Relaxed structures: Sn2Pb3Ge5

The amount of Bi in Sn2Pb3Ge5 was varied, by putting it in place of one Sn atom (site 1 of 2) in cells of 40 and 20 atoms. In each cell the atoms and the lattice relaxed.

Bi substituting for Sn (site 1 of 2) in Sn2Pb3Ge5 (R3m), 12.5% Bi, relaxed in PBEsol:
{"group": "R3m", "cell": {"a": 8.886, "c": 53.969}, "sites": [["Bi", "3a", 0, 0, 0.6004], ["Ge", "3a", 0, 0, 0.0514], ["Ge", "3a", 0, 0, 0.251], ["Ge", "3a", 0, 0, 0.4488], ["Ge", "3a", 0, 0, 0.6516], ["Ge", "3a", 0, 0, 0.85], ["Ge", "9b", 0.0002, 0.5001, 0.0511], ["Ge", "9b", 0.0004, 0.5002, 0.4487], ["Ge", "9b", 0.0014, 0.5007, 0.8497], ["Ge", "9b", 0.0021, 0.501, 0.6498], ["Ge", "9b", 0.1726, 0.3451, 0.5839], ["Pb", "3a", 0, 0, 0.0006], ["Pb", "3a", 0, 0, 0.2002], ["Pb", "3a", 0, 0, 0.7992], ["Pb", "9b", 0.0002, 0.5001, 0.799], ["Pb", "9b", 0.0011, 0.5006, 0.1996], ["Pb", "9b", 0.004, 0.502, 0.0002], ["Sn", "3a", 0, 0, 0.3996], ["Sn", "9b", 0.0005, 0.5003, 0.3995], ["Sn", "9b", 0.1682, 0.3365, 0.934]]}

Bi substituting for Sn (site 1 of 2) in Sn2Pb3Ge5 (R3m), 25% Bi, relaxed in PBEsol:
20
Lattice="-2.2576 -3.9104 0 2.2576 -3.9104 0 0 2.6069 35.3817" pbc="T T T"
Pb 0 0 0.101
Ge 0 0 2.853
Sn 0 -5.214 3.571
Ge 0 -5.214 6.232
Pb 0 -2.607 7.076
Ge 0 -2.607 9.805
Pb 0 0 10.65
Ge 0 0 13.397
Sn 0 -5.214 14.119
Ge 0 -5.214 16.78
Pb 0 -2.607 17.625
Ge 0 -2.607 20.367
Sn 0 0 21.097
Ge 0 0 23.758
Pb 0 -5.214 24.592
Ge 0 -5.214 27.342
Pb 0 -2.607 28.136
Ge 0 -2.607 30.9
Bi 0 0 31.903
Ge 0 0 34.667
